Orthorhombic ZnZr2NiIn from first principles

This crystal was built from LiZr2NiIn (Cmmm; itself made from Sc2Ni2In by substitution) by replacing Li by Zn.

Method
We optimised the atoms and lattice with plane-wave PBE in GPAW, keeping the symmetry. For comparison we relaxed it with the machine-learned potential PET-OMat-S.

Computing times, on virtual CPUs of a shared server
Method | k-points | One run
PBE (GPAW) | 4×4×9 | 2.3 min on 6 CPUs
SCAN (VASP) | 4×4×9 | not given
PET-OMat-S | n/a | under 1 s on 1 CPU
One run is the wall time to compute the 10-atom cell from scratch, at fixed geometry with those k-points, plus any analysis of its bands, orbitals and charges, which differs between methods.

A machine-learned potential finds that this structure, once disturbed, distorts and gains at least 10 meV per atom. The density of states is a broadened average over interpolated bands, and can be 20% or more from the value at the Fermi level itself. The properties listed below are for a state with no moment on Ni.

Structure
The crystal is orthorhombic (Cmmm). Its primitive cell in extended XYZ format, in Å:
10
Lattice="-7.2867 -0.0698 0 0.159 -7.2853 0 0 0 3.4559" pbc="T T T"
Zn -0.736 -6.418 0
Zn -6.392 -0.937 0
Ni -4.424 -4.565 0
Ni -2.704 -2.79 0
Zr -2.358 -4.846 1.728
Zr -5.772 -5.956 1.728
Zr -1.356 -1.399 1.728
Zr -4.77 -2.509 1.728
In 0.079 -3.643 0
In -3.643 -0.035 0

Properties
Property | Method and value
Formation energy (eV/atom) | PBE gives −0.427, PET-OMat-S gives −0.416
Volume per atom (Å³) | PBE gives 18.35, PET-OMat-S gives 18.43
Bulk modulus (GPa) | PET-OMat-S gives 107
Density of states at E_F (states/eV per atom) | PBE gives 0.59

It has no band gap in PBE, and the states at the Fermi level are mainly Zr d and Ni d.

Stability
At 0 K, PET-OMat-S finds it unstable, with imaginary vibration in a supercell of 40 atoms (down to 66i cm⁻¹).